Relaxed structures: NbWPtCu

Hydrostatic pressure was applied to NbWPtCu. The atoms and the lattice relaxed at each pressure.

NbWPtCu (Pmm2), relaxed in r2SCAN+D3(BJ)-ATM:
{"group": "Pmm2", "cell": {"a": 2.725, "b": 4.47, "c": 4.91}, "sites": [["Cu", "1d", 0.5, 0.5, 0.3399], ["Nb", "1a", 0, 0, 0.1696], ["Pt", "1c", 0.5, 0, 0.6553], ["W", "1b", 0, 0.5, 0.8352]]}

NbWPtCu (Pmm2), relaxed in HSE06:
{"group": "Pmm2", "cell": {"a": 2.713, "b": 4.479, "c": 4.929}, "sites": [["Cu", "1d", 0.5, 0.5, 0.3407], ["Nb", "1a", 0, 0, 0.1694], ["Pt", "1c", 0.5, 0, 0.6548], ["W", "1b", 0, 0.5, 0.835]]}

NbWPtCu (Pmm2), at 4 GPa, relaxed in r2SCAN:
{"group": "Pmm2", "cell": {"a": 2.717, "b": 4.456, "c": 4.893}, "sites": [["Cu", "1d", 0.5, 0.5, 0.34], ["Nb", "1a", 0, 0, 0.1695], ["Pt", "1c", 0.5, 0, 0.6551], ["W", "1b", 0, 0.5, 0.8354]]}

NbWPtCu (Pmm2), at 4 GPa, relaxed in PBEsol:
{"group": "Pmm2", "cell": {"a": 2.703, "b": 4.436, "c": 4.861}, "sites": [["Cu", "1d", 0.5, 0.5, 0.3393], ["Nb", "1a", 0, 0, 0.17], ["Pt", "1c", 0.5, 0, 0.6559], ["W", "1b", 0, 0.5, 0.8348]]}

NbWPtCu (Pmm2), at 4 GPa, relaxed in r2SCAN+D3(BJ)-ATM:
{"group": "Pmm2", "cell": {"a": 2.712, "b": 4.448, "c": 4.883}, "sites": [["Cu", "1d", 0.5, 0.5, 0.3398], ["Nb", "1a", 0, 0, 0.1697], ["Pt", "1c", 0.5, 0, 0.6553], ["W", "1b", 0, 0.5, 0.8352]]}

NbWPtCu (Pmm2), at 4 GPa, relaxed in HSE06:
{"group": "Pmm2", "cell": {"a": 2.7, "b": 4.457, "c": 4.902}, "sites": [["Cu", "1d", 0.5, 0.5, 0.3406], ["Nb", "1a", 0, 0, 0.1696], ["Pt", "1c", 0.5, 0, 0.6547], ["W", "1b", 0, 0.5, 0.835]]}

NbWPtCu (Pmm2), at 8 GPa, relaxed in r2SCAN:
{"group": "Pmm2", "cell": {"a": 2.704, "b": 4.435, "c": 4.867}, "sites": [["Cu", "1d", 0.5, 0.5, 0.3399], ["Nb", "1a", 0, 0, 0.1696], ["Pt", "1c", 0.5, 0, 0.6551], ["W", "1b", 0, 0.5, 0.8354]]}

NbWPtCu (Pmm2), at 8 GPa, relaxed in PBEsol:
{"group": "Pmm2", "cell": {"a": 2.69, "b": 4.416, "c": 4.837}, "sites": [["Cu", "1d", 0.5, 0.5, 0.3393], ["Nb", "1a", 0, 0, 0.17], ["Pt", "1c", 0.5, 0, 0.6558], ["W", "1b", 0, 0.5, 0.8349]]}

NbWPtCu (Pmm2), at 8 GPa, relaxed in r2SCAN+D3(BJ)-ATM:
{"group": "Pmm2", "cell": {"a": 2.699, "b": 4.427, "c": 4.858}, "sites": [["Cu", "1d", 0.5, 0.5, 0.3398], ["Nb", "1a", 0, 0, 0.1698], ["Pt", "1c", 0.5, 0, 0.6552], ["W", "1b", 0, 0.5, 0.8352]]}

NbWPtCu (Pmm2), at 8 GPa, relaxed in HSE06:
{"group": "Pmm2", "cell": {"a": 2.687, "b": 4.435, "c": 4.876}, "sites": [["Cu", "1d", 0.5, 0.5, 0.3406], ["Nb", "1a", 0, 0, 0.1697], ["Pt", "1c", 0.5, 0, 0.6547], ["W", "1b", 0, 0.5, 0.835]]}

NbWPtCu (Pmm2), at 16 GPa, relaxed in r2SCAN:
{"group": "Pmm2", "cell": {"a": 2.681, "b": 4.397, "c": 4.821}, "sites": [["Cu", "1d", 0.5, 0.5, 0.3398], ["Nb", "1a", 0, 0, 0.1698], ["Pt", "1c", 0.5, 0, 0.655], ["W", "1b", 0, 0.5, 0.8354]]}

NbWPtCu (Pmm2), at 16 GPa, relaxed in PBEsol:
{"group": "Pmm2", "cell": {"a": 2.667, "b": 4.378, "c": 4.792}, "sites": [["Cu", "1d", 0.5, 0.5, 0.3392], ["Nb", "1a", 0, 0, 0.1701], ["Pt", "1c", 0.5, 0, 0.6557], ["W", "1b", 0, 0.5, 0.835]]}

NbWPtCu (Pmm2), at 16 GPa, relaxed in r2SCAN+D3(BJ)-ATM:
{"group": "Pmm2", "cell": {"a": 2.676, "b": 4.39, "c": 4.813}, "sites": [["Cu", "1d", 0.5, 0.5, 0.3397], ["Nb", "1a", 0, 0, 0.17], ["Pt", "1c", 0.5, 0, 0.6551], ["W", "1b", 0, 0.5, 0.8352]]}

NbWPtCu (Pmm2), at 16 GPa, relaxed in HSE06:
{"group": "Pmm2", "cell": {"a": 2.665, "b": 4.397, "c": 4.829}, "sites": [["Cu", "1d", 0.5, 0.5, 0.3404], ["Nb", "1a", 0, 0, 0.17], ["Pt", "1c", 0.5, 0, 0.6546], ["W", "1b", 0, 0.5, 0.835]]}
